Relaxed structures: SrPtGe

Films of SrPtGe with (001) faces were cut to different thicknesses. Each has the bulk's composition, and bare surfaces. The in-plane lattice was held at the bulk's, and all atoms relaxed.

SrPtGe (P213), relaxed in r2SCAN+D3(BJ)+SOC:
{"group": "P2_13", "cell": {"a": 6.585}, "sites": [["Ge", "4a", 0.0844, 0.5844, 0.9156], ["Pt", "4a", 0.1674, 0.3326, 0.6674], ["Sr", "4a", 0.1183, 0.1183, 0.1183]]}

The (001) surface of SrPtGe (P213), 6.6 Å film, relaxed in r2SCAN:
12
Lattice="6.6264 0 0 0 6.6264 0 0 0 18.5068" pbc="T T F"
Sr 0.73 2.803 6.819
Ge 4.177 3.587 6.934
Pt 2.445 5.21 7.078
Ge 0.591 6.274 8.121
Sr 4.08 0.768 8.478
Pt 5.571 4.549 8.658
Pt 1.056 1.236 9.849
Sr 2.547 4.081 10.029
Ge 6.035 2.961 10.385
Pt 4.181 1.897 11.428
Ge 2.449 0.274 11.572
Sr 5.896 6.116 11.688

The (001) surface of SrPtGe (P213), 6.6 Å film, relaxed in PBEsol:
12
Lattice="6.5871 0 0 0 6.5871 0 0 0 18.5068" pbc="T T F"
Sr 0.746 2.803 6.885
Ge 4.164 3.523 6.889
Pt 2.477 5.174 7.163
Ge 0.588 6.231 8.159
Sr 4.061 0.787 8.478
Pt 5.488 4.537 8.639
Pt 1.099 1.243 9.868
Sr 2.526 4.081 10.029
Ge 5.999 2.938 10.348
Pt 4.11 1.88 11.344
Ge 2.423 0.229 11.618
Sr 5.841 6.097 11.621

The (001) surface of SrPtGe (P213), 6.6 Å film, relaxed in r2SCAN+D3(BJ)+SOC:
12
Lattice="6.5854 0 0 0 6.5854 0 0 0 18.5068" pbc="T T F"
Sr 0.737 2.767 6.801
Ge 4.154 3.564 6.916
Pt 2.436 5.19 7.06
Ge 0.591 6.238 8.12
Sr 4.062 0.771 8.489
Pt 5.533 4.518 8.649
Pt 1.052 1.226 9.858
Sr 2.524 4.063 10.017
Ge 5.994 2.945 10.387
Pt 4.149 1.898 11.447
Ge 2.431 0.271 11.591
Sr 5.848 6.06 11.705

The (001) surface of SrPtGe (P213), 9.9 Å film, relaxed in r2SCAN:
18
Lattice="6.6264 0 0 0 6.6264 0 0 0 21.8004" pbc="T T F"
Sr 0.69 2.633 6.845
Ge 4.105 3.381 6.829
Pt 2.41 5.024 7.175
Ge 0.527 6.108 8.161
Sr 4.039 0.656 8.458
Pt 5.44 4.416 8.552
Pt 1.001 1.121 9.86
Sr 2.534 4.054 10.093
Ge 5.979 2.835 10.297
Ge 2.666 0.478 11.503
Sr 5.847 5.886 11.707
Pt 4.315 2.192 11.94
Pt 2.127 5.524 13.248
Sr 0.726 2.657 13.342
Ge 3.84 3.831 13.64
Pt 5.723 4.915 14.625
Sr 4.003 0.68 14.956
Ge 0.791 6.559 14.971

The (001) surface of SrPtGe (P213), 9.9 Å film, relaxed in PBEsol:
18
Lattice="6.5871 0 0 0 6.5871 0 0 0 21.8004" pbc="T T F"
Ge 3.998 3.253 6.752
Sr 0.71 2.676 6.997
Pt 2.551 5.038 7.433
Ge 0.494 5.978 8.203
Pt 5.249 4.397 8.473
Sr 4.039 0.742 8.586
Pt 1.034 1.089 9.856
Ge 5.962 2.831 10.227
Sr 2.529 4.04 10.227
Ge 2.669 0.463 11.573
Sr 5.822 5.841 11.574
Pt 4.327 2.205 11.945
Sr 0.746 2.552 13.214
Pt 1.956 5.484 13.327
Ge 3.788 3.902 13.598
Pt 5.845 4.843 14.368
Sr 4.004 0.618 14.804
Ge 0.704 0.04 15.048

The (001) surface of SrPtGe (P213), 9.9 Å film, relaxed in r2SCAN+D3(BJ)+SOC:
18
Lattice="6.5854 0 0 0 6.5854 0 0 0 21.8004" pbc="T T F"
Ge 4.049 3.276 6.731
Sr 0.713 2.628 6.909
Pt 2.519 5.009 7.338
Ge 0.52 5.992 8.198
Sr 4.023 0.719 8.55
Pt 5.288 4.39 8.473
Pt 1.002 1.093 9.871
Ge 5.94 2.837 10.239
Sr 2.507 4.038 10.183
Ge 2.648 0.456 11.561
Sr 5.799 5.84 11.617
Pt 4.294 2.2 11.929
Sr 0.73 2.574 13.251
Pt 1.996 5.489 13.327
Ge 3.813 3.886 13.602
Pt 5.812 4.869 14.463
Sr 4.006 0.665 14.891
Ge 0.756 0.017 15.07

The (001) surface of SrPtGe (P213), 13.2 Å film, relaxed in r2SCAN:
24
Lattice="6.6264 0 0 0 6.6264 0 0 0 25.0939" pbc="T T F"
Sr 0.744 2.698 6.823
Ge 4.187 3.557 6.873
Pt 2.409 5.116 7.051
Ge 0.567 6.197 8.099
Sr 4.112 0.71 8.389
Pt 5.563 4.47 8.624
Pt 1.086 1.192 9.791
Sr 2.587 4.139 10.058
Ge 6.058 2.859 10.328
Ge 2.756 0.602 11.427
Sr 5.86 5.933 11.696
Pt 4.4 2.285 11.973
Pt 2.227 5.598 13.121
Sr 0.766 2.619 13.398
Ge 3.87 3.916 13.667
Ge 0.568 6.172 14.766
Sr 4.04 0.826 15.036
Pt 5.541 4.505 15.303
Pt 1.063 1.157 16.47
Sr 2.515 4.023 16.705
Ge 6.059 2.884 16.995
Pt 4.217 1.803 18.043
Ge 2.439 0.244 18.221
Sr 5.882 6.011 18.271

The (001) surface of SrPtGe (P213), 13.2 Å film, relaxed in PBEsol:
24
Lattice="6.5871 0 0 0 6.5871 0 0 0 25.0939" pbc="T T F"
Ge 4.141 3.355 6.746
Sr 0.847 2.751 7.005
Pt 2.679 5.109 7.449
Ge 0.597 6.032 8.177
Pt 5.367 4.46 8.506
Sr 4.19 0.82 8.575
Pt 1.125 1.155 9.792
Ge 6.109 2.915 10.24
Sr 2.605 4.122 10.251
Ge 2.744 0.64 11.521
Sr 5.874 5.868 11.706
Pt 4.461 2.295 11.905
Pt 2.127 5.589 13.189
Sr 0.713 2.574 13.388
Ge 3.843 3.934 13.573
Sr 3.982 0.829 14.843
Ge 0.478 6.209 14.854
Pt 5.462 4.448 15.302
Sr 2.397 4.114 16.519
Pt 1.22 1.167 16.588
Ge 5.99 2.738 16.917
Pt 3.908 1.815 17.645
Sr 5.74 6.045 18.089
Ge 2.446 0.062 18.348

The (001) surface of SrPtGe (P213), 13.2 Å film, relaxed in r2SCAN+D3(BJ)+SOC:
24
Lattice="6.5854 0 0 0 6.5854 0 0 0 25.0939" pbc="T T F"
Sr 0.753 2.674 6.835
Ge 4.158 3.525 6.874
Pt 2.409 5.105 7.056
Ge 0.568 6.154 8.12
Sr 4.094 0.722 8.428
Pt 5.513 4.445 8.631
Pt 1.082 1.189 9.805
Sr 2.565 4.117 10.069
Ge 6.023 2.853 10.336
Ge 2.736 0.589 11.438
Sr 5.821 5.883 11.71
Pt 4.379 2.257 11.973
Pt 2.206 5.55 13.12
Sr 0.764 2.59 13.384
Ge 3.849 3.882 13.656
Ge 0.563 6.146 14.758
Sr 4.02 0.824 15.025
Pt 5.504 4.482 15.289
Pt 1.072 1.153 16.463
Sr 2.492 4.014 16.666
Ge 6.017 2.862 16.974
Pt 4.176 1.812 18.038
Ge 2.427 0.232 18.22
Sr 5.833 5.967 18.259
